Crystal record: Li6VCr2F18 (P-3m1)

The starting structure is that of Li2VF6 (C2/m), with the V on one of its sites replaced by Cr.

Method
VASP relaxed the atoms and the lattice in PBE+U, with PBE PAW potentials (Li_sv, F, V_pv, Cr_pv), a 520 eV cutoff, Gaussian smearing of 0.05 eV, U = 3.25 eV on V d, U = 3.7 eV on Cr d and 3×3×5 k-points along the computed cell's own vectors. r2SCAN was run once at that geometry, with no U, from the same starting spins. Its potential for Cr has the 3p shell in the core. The spins are collinear and spin–orbit coupling is left out, so no moment has an orbital part. An atom's moment is the part within a sphere round it, so the atoms' moments needn't add up to the cell's. In a test, such moments on V to Ni lay typically 0.2 to 0.4 μB from measured ordered moments. In a test, a search of spin orders like the one below ended with antiparallel spins for three in four known antiferromagnets, and with parallel ones for seven in eight ferromagnets.

Computing times, on virtual CPUs of a shared Intel Xeon server
Method | k-points | Work | Runs | Total CPU time
PBE+U (VASP) | 3×3×5 | 1 cell of 27 atoms, relaxed | 7 | 26 h
r2SCAN (VASP) | 3×3×5 | 1 cell of 27 atoms, fixed geometry | 1 | 15 h
A total includes any relaxation, mostly from another method's geometry, and further runs for band edges, spin states, other properties or references, whose cells and meshes can differ.

The PBE+U formation energy is against the pure elements, each relaxed by the same method but with no U on V or Cr. It includes the fitted corrections of Wang et al. (2021) that the Materials Project uses: −0.462 eV for each F, −1.700 eV for each V and −1.999 eV for each Cr. In a test on known compounds, such values lay typically 0.05 eV per atom from measured enthalpies, and over 0.18 in one case of ten. It doesn't show whether the crystal is stable against other compounds.

Structure
The crystal is trigonal, P-3m1 (No. 164), with a = 8.713 Å, c = 4.488 Å. These and the sites are of the conventional cell, and the computed one has 27 atoms.

Element | Site | Position | Spin moment in PBE+U (μB) | Spin moment in r2SCAN (μB)
Li | 6g | 0, 0.3447, 0 | 0.00 | 0.00
F | 6i | 0.1073, 0.2147, 0.2133 | 0.00 | 0.00
F | 6i | 0.1301, 0.5651, 0.2460 | −0.01 | 0.00
F | 6i | 0.4652, 0.2326, 0.2722 | −0.01 | 0.00
V | 1a | 0, 0, 0 | 0.99 | 0.82
Cr | 2d | 1/3, 2/3, 0.4899 | 2.03 | 2.07

Results
Net spin moment of the 27-atom cell: PBE+U gives 5.00 μB, r2SCAN gives 5.00 μB
Formation energy: PBE+U gives −2.999 eV/atom
Volume: PBE+U gives 10.93 Å³ per atom

In PBE+U the state given has parallel spins, and a gap at the computed k-points. Its spins started with sizes of 3 μB on V and 4 μB on Cr. The crystal was first relaxed from a start with parallel spins, and two other patterns of signs were then tried at that geometry. The first state is the one given. The nearest other had antiparallel spins that don't cancel, with a net moment of 0.94 μB for this cell, and lay 195 meV per atom of Cr or V above it. An order that wasn't tried may lie lower. The relaxation kept the symmetry of the atoms and their starting spins. Any distortions of under 0.02 Å were then averaged out. The crystal started in the space group C2/m and ended in P-3m1.